Relaxed structures: Al2B3N5

Hydrostatic pressure was applied to Al2B3N5. The atoms and the lattice relaxed at each pressure.

Al2B3N5 (I-4m2), relaxed in rMS-RPBEl (VASP):
{"group": "I-4m2", "cell": {"a": 2.758, "c": 20.229}, "sites": [["Al", "4e", 0, 0, 0.1905], ["B", "2a", 0, 0, 0], ["B", "4e", 0, 0, 0.4129], ["N", "2c", 0, 0.5, 0.25], ["N", "4f", 0, 0.5, 0.0433], ["N", "4f", 0, 0.5, 0.6303]]}

Al2B3N5 (I-4m2), relaxed in SCAN (VASP):
{"group": "I-4m2", "cell": {"a": 2.739, "c": 20.06}, "sites": [["Al", "4e", 0, 0, 0.1907], ["B", "2a", 0, 0, 0], ["B", "4e", 0, 0, 0.4127], ["N", "2c", 0, 0.5, 0.25], ["N", "4f", 0, 0.5, 0.0434], ["N", "4f", 0, 0.5, 0.6306]]}

Al2B3N5 (I-4m2), at 2.5 GPa, relaxed in HSE06 (VASP):
{"group": "I-4m2", "cell": {"a": 2.725, "c": 19.999}, "sites": [["Al", "4e", 0, 0, 0.1904], ["B", "2a", 0, 0, 0], ["B", "4e", 0, 0, 0.413], ["N", "2c", 0, 0.5, 0.25], ["N", "4f", 0, 0.5, 0.0433], ["N", "4f", 0, 0.5, 0.63]]}

Al2B3N5 (I-4m2), at 2.5 GPa, relaxed in PBEsol (VASP):
{"group": "I-4m2", "cell": {"a": 2.731, "c": 20.073}, "sites": [["Al", "4e", 0, 0, 0.1902], ["B", "2a", 0, 0, 0], ["B", "4e", 0, 0, 0.4132], ["N", "2c", 0, 0.5, 0.25], ["N", "4f", 0, 0.5, 0.0432], ["N", "4f", 0, 0.5, 0.6296]]}

Al2B3N5 (I-4m2), at 2.5 GPa, relaxed in r2SCAN (VASP):
{"group": "I-4m2", "cell": {"a": 2.736, "c": 20.033}, "sites": [["Al", "4e", 0, 0, 0.1906], ["B", "2a", 0, 0, 0], ["B", "4e", 0, 0, 0.4127], ["N", "2c", 0, 0.5, 0.25], ["N", "4f", 0, 0.5, 0.0434], ["N", "4f", 0, 0.5, 0.6305]]}

Al2B3N5 (I-4m2), at 2.5 GPa, relaxed in rMS-RPBEl (VASP):
{"group": "I-4m2", "cell": {"a": 2.75, "c": 20.177}, "sites": [["Al", "4e", 0, 0, 0.3095], ["B", "2b", 0, 0, 0.5], ["B", "4e", 0, 0, 0.0871], ["N", "2d", 0, 0.5, 0.75], ["N", "4f", 0, 0.5, 0.1302], ["N", "4f", 0, 0.5, 0.5433]]}

Al2B3N5 (I-4m2), at 2.5 GPa, relaxed in SCAN (VASP):
{"group": "I-4m2", "cell": {"a": 2.731, "c": 20.011}, "sites": [["Al", "4e", 0, 0, 0.1907], ["B", "2a", 0, 0, 0], ["B", "4e", 0, 0, 0.4127], ["N", "2c", 0, 0.5, 0.25], ["N", "4f", 0, 0.5, 0.0434], ["N", "4f", 0, 0.5, 0.6305]]}

Al2B3N5 (I-4m2), at 5 GPa, relaxed in HSE06 (VASP):
{"group": "I-4m2", "cell": {"a": 2.718, "c": 19.953}, "sites": [["Al", "4e", 0, 0, 0.1903], ["B", "2a", 0, 0, 0], ["B", "4e", 0, 0, 0.4131], ["N", "2c", 0, 0.5, 0.25], ["N", "4f", 0, 0.5, 0.0433], ["N", "4f", 0, 0.5, 0.63]]}

Al2B3N5 (I-4m2), at 5 GPa, relaxed in PBEsol (VASP):
{"group": "I-4m2", "cell": {"a": 2.723, "c": 20.025}, "sites": [["Al", "4e", 0, 0, 0.3098], ["B", "2b", 0, 0, 0.5], ["B", "4e", 0, 0, 0.0868], ["N", "2d", 0, 0.5, 0.75], ["N", "4f", 0, 0.5, 0.1296], ["N", "4f", 0, 0.5, 0.5432]]}

Al2B3N5 (I-4m2), at 5 GPa, relaxed in r2SCAN (VASP):
{"group": "I-4m2", "cell": {"a": 2.728, "c": 19.986}, "sites": [["Al", "4e", 0, 0, 0.1906], ["B", "2a", 0, 0, 0], ["B", "4e", 0, 0, 0.4127], ["N", "2c", 0, 0.5, 0.25], ["N", "4f", 0, 0.5, 0.0434], ["N", "4f", 0, 0.5, 0.6305]]}

Al2B3N5 (I-4m2), at 5 GPa, relaxed in rMS-RPBEl (VASP):
{"group": "I-4m2", "cell": {"a": 2.742, "c": 20.127}, "sites": [["Al", "4e", 0, 0, 0.1905], ["B", "2a", 0, 0, 0], ["B", "4e", 0, 0, 0.4129], ["N", "2c", 0, 0.5, 0.25], ["N", "4f", 0, 0.5, 0.0433], ["N", "4f", 0, 0.5, 0.6302]]}

Al2B3N5 (I-4m2), at 5 GPa, relaxed in SCAN (VASP):
{"group": "I-4m2", "cell": {"a": 2.723, "c": 19.964}, "sites": [["Al", "4e", 0, 0, 0.3094], ["B", "2b", 0, 0, 0.5], ["B", "4e", 0, 0, 0.0873], ["N", "2d", 0, 0.5, 0.75], ["N", "4f", 0, 0.5, 0.1305], ["N", "4f", 0, 0.5, 0.5434]]}

Al2B3N5 (I-4m2), at 10 GPa, relaxed in HSE06 (VASP):
{"group": "I-4m2", "cell": {"a": 2.703, "c": 19.865}, "sites": [["Al", "4e", 0, 0, 0.1903], ["B", "2a", 0, 0, 0], ["B", "4e", 0, 0, 0.4131], ["N", "2c", 0, 0.5, 0.25], ["N", "4f", 0, 0.5, 0.0432], ["N", "4f", 0, 0.5, 0.6299]]}

Al2B3N5 (I-4m2), at 10 GPa, relaxed in PBEsol (VASP):
{"group": "I-4m2", "cell": {"a": 2.708, "c": 19.933}, "sites": [["Al", "4e", 0, 0, 0.1902], ["B", "2a", 0, 0, 0], ["B", "4e", 0, 0, 0.4132], ["N", "2c", 0, 0.5, 0.25], ["N", "4f", 0, 0.5, 0.0431], ["N", "4f", 0, 0.5, 0.6295]]}

Al2B3N5 (I-4m2), at 10 GPa, relaxed in r2SCAN (VASP):
{"group": "I-4m2", "cell": {"a": 2.714, "c": 19.896}, "sites": [["Al", "4e", 0, 0, 0.1906], ["B", "2a", 0, 0, 0], ["B", "4e", 0, 0, 0.4128], ["N", "2c", 0, 0.5, 0.25], ["N", "4f", 0, 0.5, 0.0434], ["N", "4f", 0, 0.5, 0.6304]]}

Al2B3N5 (I-4m2), at 10 GPa, relaxed in rMS-RPBEl (VASP):
{"group": "I-4m2", "cell": {"a": 2.726, "c": 20.032}, "sites": [["Al", "4e", 0, 0, 0.1904], ["B", "2a", 0, 0, 0], ["B", "4e", 0, 0, 0.413], ["N", "2c", 0, 0.5, 0.25], ["N", "4f", 0, 0.5, 0.0433], ["N", "4f", 0, 0.5, 0.6301]]}

Al2B3N5 (I-4m2), at 10 GPa, relaxed in SCAN (VASP):
{"group": "I-4m2", "cell": {"a": 2.709, "c": 19.87}, "sites": [["Al", "4e", 0, 0, 0.1905], ["B", "2a", 0, 0, 0], ["B", "4e", 0, 0, 0.4128], ["N", "2c", 0, 0.5, 0.25], ["N", "4f", 0, 0.5, 0.0433], ["N", "4f", 0, 0.5, 0.6303]]}
